Relaxed structures: NiWO4

In NiWO4, one W atom in 4 was replaced by Sc or Fe. All runs used one cell of 24 atoms, in which the atoms and the lattice relaxed.

Sc substituting for W in NiWO4 (P2/c), 1 in 4, spin-polarized, not the ground state, relaxed in r2SCAN:
24
Lattice="-4.4384 0 4.9245 4.5585 0 5.0367 -4.4985 5.517 -0.0561" pbc="T T T"
W -2.213 1.828 1.139
Ni -4.483 4.668 1.189
O -1.083 0.668 2.059
O -1.189 3.4 2.117
O -3.228 2.128 2.846
O -3.407 4.851 2.96
W -2.204 3.675 3.707
Ni 0.022 0.784 3.756
O -5.583 2.041 4.549
O -1.001 4.851 4.455
O -1.18 2.128 4.569
O -5.365 4.971 4.602
O -3.219 3.4 5.298
O -3.325 0.668 5.356
O 1.161 0.658 5.452
O 1.348 3.327 5.513
Ni -4.423 4.774 6.17
W -2.195 1.828 6.275
O -1.198 3.327 6.939
O -1.011 0.658 7
O -3.482 4.971 7.738
O -3.263 2.041 7.79
Ni 0.128 0.784 8.695
Sc -2.144 3.777 8.688

Sc substituting for W in NiWO4 (P2/c), 1 in 4, spin-polarized, not the ground state, relaxed in PBEsol:
24
Lattice="-4.4031 0 4.9226 4.5206 0 5.0332 -4.4619 5.4809 -0.0553" pbc="T T T"
W -2.203 1.836 1.138
Ni -4.447 4.666 1.189
O -1.056 0.637 2.042
O -1.17 3.377 2.107
O -3.204 2.102 2.852
O -3.392 4.821 2.945
Ni 0.016 0.772 3.749
W -2.187 3.642 3.706
O -5.543 2.035 4.546
O -0.981 4.821 4.466
O -1.17 2.102 4.559
O -5.331 4.927 4.61
O -3.204 3.377 5.305
O -3.318 0.637 5.37
O 1.143 0.648 5.437
O 1.295 3.327 5.516
Ni -4.388 4.735 6.167
W -2.171 1.836 6.274
O -1.148 3.327 6.929
O -0.996 0.648 7.008
O -3.445 4.927 7.724
O -3.234 2.035 7.788
Ni 0.131 0.772 8.696
Sc -2.128 3.765 8.684

Fe substituting for W in NiWO4 (P2/c), 1 in 4, spin-polarized, not the ground state, relaxed in r2SCAN:
24
Lattice="-4.5169 0 4.8951 4.4708 0 4.8552 -4.4939 5.5561 0.0199" pbc="T T T"
W -2.265 1.819 1.154
Ni -4.5 4.687 1.239
O -1.093 0.7 1.967
O -1.231 3.396 2.108
O -3.262 2.177 2.763
O -3.437 4.9 2.908
Ni -0.09 0.814 3.655
W -2.264 3.759 3.666
O -1.092 4.9 4.425
O -5.735 2.171 4.516
O -5.595 4.867 4.46
O -1.266 2.177 4.57
O -3.298 3.396 5.225
O 1.269 3.434 5.207
O 1.017 0.649 5.304
O -3.436 0.7 5.366
Ni -4.523 4.67 6.114
W -2.263 1.819 6.179
O -1.075 0.649 6.884
O -1.326 3.434 6.981
O -3.31 2.171 7.712
O -3.45 4.867 7.768
Ni 0.032 0.814 8.532
Fe -2.287 3.703 8.542

Fe substituting for W in NiWO4 (P2/c), 1 in 4, spin-polarized, not the ground state, relaxed in PBEsol:
24
Lattice="-4.4468 0 4.8912 4.4045 0 4.8543 -4.4257 5.4983 0.0185" pbc="T T T"
W -2.23 1.828 1.126
Ni -4.431 4.661 1.237
O -1.069 0.679 1.975
O -1.193 3.366 2.094
O -3.226 2.138 2.777
O -3.406 4.854 2.894
Ni -0.1 0.786 3.658
W -2.229 3.688 3.664
O -5.509 4.828 4.45
O -1.051 4.854 4.434
O -5.626 2.142 4.492
O -1.232 2.138 4.55
O -3.264 3.366 5.234
O 1.223 3.408 5.231
O 0.988 0.627 5.286
O -3.388 0.679 5.353
Ni -4.452 4.64 6.109
W -2.228 1.828 6.201
O -1.041 0.627 6.896
O -1.275 3.408 6.95
O -3.278 2.142 7.727
O -3.395 4.828 7.769
Ni 0.047 0.786 8.524
Fe -2.25 3.678 8.537
